Computed properties of Zr2CO (Imma)

This crystal was derived from Zr2CO (R-3m; itself made from HfN by substitution) by rearranging the C and O atoms into a pattern of space group Imma.

How was it computed?
PBE: plane-wave DFT (Quantum ESPRESSO), gave the structure
SevenNet-0: machine-learned potential, relaxed for itself

Computing times, on virtual CPUs of a shared server
Method | k-points | One run
PBE (Quantum ESPRESSO) | 7×7×7 | 4 min on 16 CPUs
SevenNet-0 | n/a | under 1 s on 1 CPU
One run is the wall time to compute the 16-atom cell from scratch, at fixed geometry with those k-points, plus any analysis of its bands, orbitals and charges, which differs between methods.

The density of states is a broadened average over interpolated bands, and can be 20% or more from the value at the Fermi level itself. The formation energy's elemental references include diamond-cubic C.

Where are the atoms?
data_Zr2CO
_symmetry_space_group_name_H-M 'Imma'
_symmetry_Int_Tables_number 74
_cell_length_a 6.572
_cell_length_b 9.337
_cell_length_c 6.601
_cell_angle_alpha 90
_cell_angle_beta 90
_cell_angle_gamma 90
loop_
_atom_site_label
_atom_site_fract_x
_atom_site_fract_y
_atom_site_fract_z
C1 0.25 0.25 0.75
C2 0 0 0
O1 0 0 0.5
O2 0.25 0.25 0.25
Zr1 0 0.25 0.5176
Zr2 0 0.75 0.0085
Zr3 0.25 0.0088 0.75

What is known of its stability?
At 0 K, SevenNet-0 finds it unstable, with imaginary vibration at the zone centre (down to 49i cm⁻¹). In PBE another ordering, of space group Fd-3m, lies 47 meV/atom lower.

What does the calculation predict?
Property | Method and value
Formation energy (eV/atom) | PBE gives −1.786, SevenNet-0 gives −1.714
Volume per atom (Å³) | PBE gives 12.66, SevenNet-0 gives 12.70
Bulk modulus (GPa) | SevenNet-0 gives 221
Density of states within 0.4 eV of E_F (states/eV per atom) | PBE gives 0.32

It has no band gap in PBE, and the states at the Fermi level are mainly Zr d.